Relaxed structures: Ba4SiCl4

Films of Ba4SiCl4 were cut with (001), (010) or (110) faces. Each has the bulk's composition, and bare surfaces. Indices refer to the conventional cell of the ordered crystal (C2/m). The in-plane lattice was held at the bulk's, and all atoms relaxed.

Ba4SiCl4 (C2/m), relaxed in HSE06:
{"group": "C2/m", "cell": {"a": 15.74, "b": 4.734, "c": 11.577, "beta": 121.88}, "sites": [["Ba", "4i", 0.0793, 0.5, 0.8909], ["Ba", "4i", 0.2059, 0, 0.2835], ["Cl", "4i", 0.1337, 0.5, 0.3905], ["Cl", "4i", 0.2047, 0, 0.8126], ["Si", "2a", 0, 0, 0]]}

Ba4SiCl4 (C2/m), relaxed in r2SCAN+D3(BJ)-ATM:
{"group": "C2/m", "cell": {"a": 15.463, "b": 4.712, "c": 11.498, "beta": 121.59}, "sites": [["Ba", "4i", 0.082, 0.5, 0.8902], ["Ba", "4i", 0.2073, 0, 0.2852], ["Cl", "4i", 0.1314, 0.5, 0.3912], ["Cl", "4i", 0.2024, 0, 0.811], ["Si", "2a", 0, 0, 0]]}

The (001) surface of Ba4SiCl4 (C2/m), 9.7 Å film, relaxed in HSE06:
9
Lattice="4.7351 0 0 -2.3675 7.8725 0 0 0 20.5308" pbc="T T F"
Cl 2.368 6.002 6.498
Ba 0 7.638 7.518
Cl 0 1.819 8.428
Ba 2.368 4.273 9.157
Si 0 6.193 10.265
Ba 0 0.24 11.373
Cl 2.368 2.694 12.103
Ba 0 4.748 13.013
Cl 2.368 6.384 14.033

The (001) surface of Ba4SiCl4 (C2/m), 9.7 Å film, relaxed in PBEsol:
9
Lattice="4.6542 0 0 -2.3271 7.6876 0 0 0 20.5308" pbc="T T F"
Cl 2.327 5.838 6.561
Ba 0 7.478 7.544
Cl 0 1.783 8.476
Ba 2.327 4.129 9.16
Si 0 6.047 10.265
Ba 0 0.278 11.371
Cl 2.327 2.624 12.055
Ba 0 4.617 12.987
Cl 2.327 6.257 13.969

The (001) surface of Ba4SiCl4 (C2/m), 9.7 Å film, relaxed in r2SCAN:
9
Lattice="4.7333 0 0 -2.3666 7.8151 0 0 0 20.5308" pbc="T T F"
Cl 2.367 5.934 6.493
Ba 0 7.588 7.511
Cl 0 1.817 8.437
Ba 2.367 4.214 9.151
Si 0 6.148 10.265
Ba 0 0.266 11.379
Cl 2.367 2.664 12.094
Ba 0 4.707 13.02
Cl 2.367 6.361 14.037

The (001) surface of Ba4SiCl4 (C2/m), 9.7 Å film, relaxed in r2SCAN+D3(BJ)-ATM:
9
Lattice="4.711 0 0 -2.3555 7.7373 0 0 0 20.5308" pbc="T T F"
Cl 2.356 5.834 6.492
Ba 0 7.501 7.502
Cl 0 1.8 8.425
Ba 2.356 4.15 9.161
Si 0 6.087 10.265
Ba 0 0.286 11.37
Cl 2.356 2.636 12.106
Ba 0 4.672 13.029
Cl 2.356 6.339 14.039

The (010) surface of Ba4SiCl4 (C2/m), 9.3 Å film, relaxed in HSE06:
36
Lattice="13.7593 0.0644 0 -2.7957 11.2364 0 0 0 19.9811" pbc="T T F"
Ba 8.381 4.658 6.4
Si 5.482 5.65 6.449
Ba 2.583 6.643 6.4
Cl 11.343 3.128 6.563
Cl -0.379 8.173 6.563
Cl 3.492 1.325 6.823
Cl 7.472 9.976 6.823
Ba 0.599 2.293 6.861
Ba 10.365 9.007 6.861
Ba 4.859 3.527 8.595
Ba 6.105 7.773 8.595
Cl 1.689 4.571 8.699
Cl 9.275 6.73 8.699
Si 0 0 8.788
Ba 10.691 1.005 8.774
Cl 7.988 2.734 8.758
Cl 2.976 8.567 8.758
Ba 0.272 10.295 8.774
Cl 11.253 2.981 11.223
Ba 8.55 4.709 11.207
Si 5.482 5.65 11.193
Ba 2.414 6.591 11.207
Cl -0.289 8.32 11.223
Cl 3.793 1.08 11.282
Cl 7.171 10.221 11.282
Ba 0.623 2.123 11.386
Ba 10.341 9.178 11.386
Ba 4.883 3.357 13.12
Ba 6.08 7.944 13.12
Cl 1.99 4.326 13.158
Cl 8.973 6.975 13.158
Cl 7.898 2.587 13.418
Cl 3.065 8.714 13.418
Si 0 0 13.532
Ba 10.86 1.057 13.581
Ba 0.103 10.244 13.581

The (010) surface of Ba4SiCl4 (C2/m), 9.3 Å film, relaxed in PBEsol:
36
Lattice="13.4461 -0.0017 0 -2.785 11.0803 0 0 0 19.9811" pbc="T T F"
Ba 8.237 4.627 6.52
Ba 2.424 6.452 6.52
Cl 11.056 3.025 6.631
Si 5.331 5.539 6.622
Cl -0.395 8.053 6.631
Cl 3.42 1.284 6.801
Cl 7.241 9.795 6.801
Ba 0.581 2.262 6.858
Ba 10.08 8.816 6.858
Ba 4.727 3.378 8.678
Ba 5.934 7.701 8.678
Si 0 0 8.794
Ba 10.402 0.917 8.777
Cl 7.797 2.69 8.799
Cl 1.622 4.418 8.795
Cl 9.039 6.66 8.795
Cl 2.864 8.389 8.799
Ba 0.259 10.162 8.777
Cl 3.709 1.121 11.186
Cl 10.979 2.848 11.182
Ba 8.374 4.621 11.204
Si 5.331 5.539 11.187
Ba 2.287 6.458 11.204
Cl -0.318 8.231 11.182
Cl 6.953 9.957 11.186
Ba 0.603 2.162 11.303
Ba 10.058 8.917 11.303
Ba 4.749 3.277 13.123
Ba 5.912 7.802 13.123
Cl 1.911 4.256 13.18
Cl 8.75 6.823 13.18
Si 0 0 13.359
Cl 7.72 2.512 13.35
Cl 2.941 8.566 13.35
Ba 10.54 0.911 13.461
Ba 0.121 10.168 13.461

The (010) surface of Ba4SiCl4 (C2/m), 9.3 Å film, relaxed in r2SCAN:
36
Lattice="13.7002 0.014 0 -2.8247 11.2123 0 0 0 19.9811" pbc="T T F"
Ba 8.353 4.646 6.428
Ba 2.523 6.581 6.428
Si 5.438 5.613 6.514
Cl 11.286 3.117 6.587
Cl -0.41 8.109 6.587
Cl 3.498 1.3 6.781
Ba 0.605 2.298 6.823
Ba 10.271 8.929 6.823
Cl 7.377 9.927 6.781
Ba 4.819 3.462 8.641
Ba 6.057 7.765 8.641
Si 0 0 8.746
Ba 10.626 0.962 8.761
Cl 7.939 2.699 8.778
Cl 1.662 4.512 8.762
Cl 9.214 6.714 8.762
Cl 2.937 8.528 8.778
Ba 0.25 10.265 8.761
Cl 3.776 1.101 11.219
Cl 11.199 2.928 11.203
Ba 8.512 4.666 11.22
Si 5.438 5.613 11.235
Ba 2.363 6.561 11.22
Cl -0.323 8.298 11.203
Cl 7.099 10.126 11.219
Ba 0.619 2.152 11.34
Ba 10.257 9.075 11.34
Ba 4.833 3.315 13.158
Cl 1.94 4.313 13.2
Cl 8.936 6.913 13.2
Ba 6.043 7.911 13.158
Cl 7.852 2.51 13.394
Cl 3.023 8.716 13.394
Si 0 0 13.467
Ba 10.785 0.981 13.553
Ba 0.09 10.245 13.553

The (010) surface of Ba4SiCl4 (C2/m), 9.3 Å film, relaxed in r2SCAN+D3(BJ)-ATM:
36
Lattice="13.6206 -0.0251 0 -2.8401 11.1269 0 0 0 19.9811" pbc="T T F"
Ba 8.293 4.566 6.439
Ba 2.487 6.536 6.439
Si 5.39 5.551 6.539
Cl 11.228 3.095 6.609
Cl -0.448 8.007 6.609
Cl 3.494 1.255 6.761
Ba 0.612 2.282 6.806
Ba 10.168 8.819 6.806
Cl 7.287 9.847 6.761
Si 0 0 8.739
Ba 4.766 3.402 8.662
Ba 6.014 7.7 8.662
Ba 10.56 0.934 8.764
Cl 7.865 2.623 8.789
Cl 1.625 4.473 8.777
Cl 9.155 6.629 8.777
Cl 2.916 8.479 8.789
Ba 0.221 10.167 8.764
Cl 3.765 1.078 11.204
Cl 11.146 2.903 11.192
Ba 8.451 4.591 11.217
Si 5.39 5.551 11.242
Ba 2.33 6.51 11.217
Cl -0.365 8.199 11.192
Cl 7.015 10.024 11.204
Ba 0.624 2.149 11.319
Ba 10.157 8.953 11.319
Ba 4.778 3.269 13.175
Cl 1.897 4.296 13.22
Cl 8.884 6.806 13.22
Ba 6.003 7.833 13.175
Si 0 0 13.442
Cl 7.783 2.431 13.372
Cl 2.998 8.671 13.372
Ba 10.718 0.96 13.542
Ba 0.063 10.142 13.542

The (110) surface of Ba4SiCl4 (C2/m), 13.2 Å film, relaxed in HSE06:
27
Lattice="8.2208 -0.0267 0 -2.3295 9.9949 0 0 0 25.4394" pbc="T T F"
Cl 5.626 6.352 6.404
Ba 1.248 1.605 6.753
Ba 5.374 3.667 7.594
Cl 0.245 9.113 7.681
Si 6.961 1.066 8.225
Ba 5.845 8.1 8.846
Cl 2.776 2.962 9.202
Ba 4.36 0.082 10.045
Cl 6.417 5.105 10.104
Cl 3.518 7.414 10.936
Ba -0.202 2.437 10.97
Cl -1.079 9.59 11.769
Ba 4.009 4.312 11.947
Si 5.456 1.59 12.72
Ba 4.574 8.863 13.493
Cl 1.441 3.612 13.671
Ba 2.894 0.77 14.469
Cl 5.065 5.762 14.503
Cl 2.166 8.07 15.336
Ba 6.552 3.098 15.394
Cl 8.136 0.219 16.238
Ba 2.738 5.075 16.594
Si 3.952 2.115 17.215
Cl 0.117 4.089 17.758
Ba 3.208 9.508 17.845
Ba 1.444 1.602 18.687
Cl 2.957 6.824 19.036

The (110) surface of Ba4SiCl4 (C2/m), 13.2 Å film, relaxed in PBEsol:
27
Lattice="8.0321 0.002 0 -2.2413 9.8467 0 0 0 25.4394" pbc="T T F"
Cl 5.665 6.283 6.519
Ba 1.249 1.668 6.844
Ba 5.201 3.645 7.66
Cl 0.3 9.035 7.691
Si 6.818 1.095 8.333
Ba 5.802 8.013 8.933
Cl 2.687 2.916 9.314
Ba 4.232 0.09 10.083
Cl 6.263 5.041 10.151
Ba -0.162 2.439 11.019
Cl 3.469 7.334 10.96
Cl -0.985 9.449 11.723
Ba 3.888 4.284 11.962
Si 5.337 1.587 12.72
Ba 4.543 8.736 13.477
Cl 1.385 3.57 13.717
Ba 2.803 0.732 14.42
Cl 4.963 5.686 14.479
Cl 2.168 7.979 15.288
Ba 6.441 3.084 15.357
Cl -0.046 0.256 16.125
Ba 2.63 5.008 16.506
Si 3.855 2.078 17.107
Cl 0.1 3.984 17.748
Ba 3.231 9.375 17.78
Ba 1.392 1.503 18.596
Cl 2.767 6.738 18.921

The (110) surface of Ba4SiCl4 (C2/m), 13.2 Å film, relaxed in r2SCAN:
27
Lattice="8.1656 -0.0237 0 -2.3102 9.9941 0 0 0 25.4394" pbc="T T F"
Cl 5.692 6.36 6.407
Ba 1.257 1.643 6.742
Ba 5.301 3.681 7.584
Cl 0.266 9.127 7.648
Si 6.919 1.088 8.223
Ba 5.832 8.112 8.861
Cl 2.735 2.952 9.249
Ba 4.307 0.083 10.046
Cl 6.37 5.115 10.112
Cl 3.483 7.41 10.933
Ba -0.185 2.464 10.969
Cl -1.041 9.586 11.716
Ba 3.963 4.322 11.956
Si 5.42 1.592 12.72
Ba 4.567 8.857 13.484
Cl 1.405 3.616 13.724
Ba 2.859 0.745 14.47
Cl 5.047 5.769 14.506
Cl 2.16 8.064 15.327
Ba 6.533 3.102 15.393
Cl 8.105 0.233 16.19
Ba 2.698 5.066 16.578
Si 3.922 2.096 17.217
Cl 0.098 4.076 17.791
Ba 3.23 9.498 17.856
Ba 1.418 1.565 18.698
Cl 2.838 6.819 19.032

The (110) surface of Ba4SiCl4 (C2/m), 13.2 Å film, relaxed in r2SCAN+D3(BJ)-ATM:
27
Lattice="8.088 -0.0347 0 -2.3016 9.954 0 0 0 25.4394" pbc="T T F"
Cl 5.572 6.351 6.409
Ba 1.263 1.618 6.743
Ba 5.252 3.672 7.596
Cl 0.263 9.052 7.646
Si 6.854 1.078 8.236
Ba 5.752 8.067 8.877
Cl 2.706 2.94 9.26
Ba 4.247 0.072 10.058
Cl 6.332 5.099 10.127
Cl 3.407 7.359 10.941
Ba -0.17 2.459 10.974
Cl -1.038 9.53 11.707
Ba 3.922 4.306 11.959
Si 5.366 1.578 12.72
Ba 4.509 8.804 13.481
Cl 1.381 3.614 13.733
Ba 2.815 0.732 14.466
Cl 5.025 5.751 14.498
Cl 2.099 8.011 15.313
Ba 6.485 3.084 15.381
Cl 8.027 0.216 16.179
Ba 2.679 5.044 16.562
Si 3.879 2.078 17.203
Cl 0.08 4.093 17.793
Ba 3.179 9.438 17.843
Ba 1.382 1.573 18.696
Cl 2.86 6.759 19.031
